Relaxed structures: Al4P3As

A uniaxial stress strained Al4P3As along [11-20]. Positive strain is tensile. Indices refer to the conventional cell of the ordered crystal (R3m). On the cubic axes of the simpler crystal in which P and As aren't told apart, [11-20] is of the type <110>. The atoms and the rest of the lattice relaxed, so that the only stress is the imposed one.

Al4P3As (R3m), -1% uniaxial strain along [11-20], relaxed in PBEsol (VASP):
{"group": "Cm", "cell": {"a": 6.787, "b": 3.866, "c": 25.664, "beta": 95.31}, "sites": [["Al", "2a", 0.0008, 0, 0.0008], ["Al", "2a", 0.0008, 0.5, 0.5009], ["Al", "2a", 0.124, 0, 0.3702], ["Al", "2a", 0.1264, 0.5, 0.8777], ["Al", "2a", 0.2495, 0.5, 0.2472], ["Al", "2a", 0.2521, 0, 0.7546], ["Al", "2a", 0.3751, 0, 0.124], ["Al", "2a", 0.3753, 0.5, 0.6239], ["As", "2a", 0.219, 0, 0.6586], ["As", "2a", 0.4678, 0, 0.4049], ["P", "2a", 0.092, 0, 0.2775], ["P", "2a", 0.0945, 0.5, 0.7849], ["P", "2a", 0.2175, 0.5, 0.1544], ["P", "2a", 0.3432, 0, 0.0312], ["P", "2a", 0.3432, 0.5, 0.5312], ["P", "2a", 0.4688, 0.5, 0.9081]]}

Al4P3As (R3m), -0.5% uniaxial strain along [11-20], relaxed in PBEsol (VASP):
{"group": "Cm", "cell": {"a": 6.776, "b": 3.886, "c": 25.636, "beta": 95.18}, "sites": [["Al", "2a", 0.0005, 0, 0.0009], ["Al", "2a", 0.0006, 0.5, 0.501], ["Al", "2a", 0.1237, 0, 0.3702], ["Al", "2a", 0.1261, 0.5, 0.8777], ["Al", "2a", 0.2493, 0.5, 0.2472], ["Al", "2a", 0.2518, 0, 0.7546], ["Al", "2a", 0.3749, 0, 0.124], ["Al", "2a", 0.375, 0.5, 0.6239], ["As", "2a", 0.2193, 0, 0.6585], ["As", "2a", 0.468, 0, 0.4049], ["P", "2a", 0.0922, 0, 0.2775], ["P", "2a", 0.0947, 0.5, 0.7848], ["P", "2a", 0.2178, 0.5, 0.1544], ["P", "2a", 0.3435, 0, 0.0312], ["P", "2a", 0.3435, 0.5, 0.5311], ["P", "2a", 0.469, 0.5, 0.908]]}

Al4P3As (R3m), +0.5% uniaxial strain along [11-20], relaxed in PBEsol (VASP):
{"group": "Cm", "cell": {"a": 6.752, "b": 3.925, "c": 25.578, "beta": 94.92}, "sites": [["Al", "2a", 0.1256, 0.5, 0.8759], ["Al", "2a", 0.1256, 0, 0.376], ["Al", "2a", 0.2487, 0.5, 0.2453], ["Al", "2a", 0.2511, 0, 0.7527], ["Al", "2a", 0.3744, 0, 0.1222], ["Al", "2a", 0.3768, 0.5, 0.6297], ["Al", "2a", 0.4999, 0, 0.4989], ["Al", "2a", 0.4999, 0.5, 0.999], ["As", "2a", 0.0315, 0.5, 0.5952], ["As", "2a", 0.2802, 0.5, 0.3416], ["P", "2a", 0.0305, 0, 0.0921], ["P", "2a", 0.156, 0, 0.469], ["P", "2a", 0.1561, 0.5, 0.9689], ["P", "2a", 0.2817, 0, 0.8457], ["P", "2a", 0.4048, 0, 0.2153], ["P", "2a", 0.4072, 0.5, 0.7226]]}

Al4P3As (R3m), +1% uniaxial strain along [11-20], relaxed in PBEsol (VASP):
{"group": "Cm", "cell": {"a": 6.741, "b": 3.944, "c": 25.55, "beta": 94.78}, "sites": [["Al", "2a", 0.0001, 0.5, 0.4989], ["Al", "2a", 0.0002, 0, 0.999], ["Al", "2a", 0.1258, 0.5, 0.8758], ["Al", "2a", 0.1259, 0, 0.3759], ["Al", "2a", 0.2489, 0.5, 0.2452], ["Al", "2a", 0.2513, 0, 0.7527], ["Al", "2a", 0.3746, 0, 0.1222], ["Al", "2a", 0.3771, 0.5, 0.6296], ["As", "2a", 0.0312, 0.5, 0.5953], ["As", "2a", 0.28, 0.5, 0.3416], ["P", "2a", 0.0302, 0, 0.0921], ["P", "2a", 0.1558, 0, 0.469], ["P", "2a", 0.1558, 0.5, 0.9689], ["P", "2a", 0.2815, 0, 0.8458], ["P", "2a", 0.4046, 0, 0.2153], ["P", "2a", 0.407, 0.5, 0.7226]]}

Al4P3As (R3m), +1% uniaxial strain along [11-20], other dimensions held, relaxed in PBEsol (VASP):
{"group": "Cm", "cell": {"a": 6.764, "b": 3.944, "c": 25.607, "beta": 95.05}, "sites": [["Al", "2a", 0.0001, 0.5, 0.4989], ["Al", "2a", 0.0002, 0, 0.999], ["Al", "2a", 0.1258, 0.5, 0.8758], ["Al", "2a", 0.1259, 0, 0.3759], ["Al", "2a", 0.249, 0.5, 0.2452], ["Al", "2a", 0.2512, 0, 0.7527], ["Al", "2a", 0.3746, 0, 0.1222], ["Al", "2a", 0.377, 0.5, 0.6296], ["As", "2a", 0.0311, 0.5, 0.5953], ["As", "2a", 0.28, 0.5, 0.3416], ["P", "2a", 0.0303, 0, 0.0921], ["P", "2a", 0.1558, 0, 0.469], ["P", "2a", 0.1559, 0.5, 0.9689], ["P", "2a", 0.2815, 0, 0.8458], ["P", "2a", 0.4048, 0, 0.2153], ["P", "2a", 0.4069, 0.5, 0.7226]]}
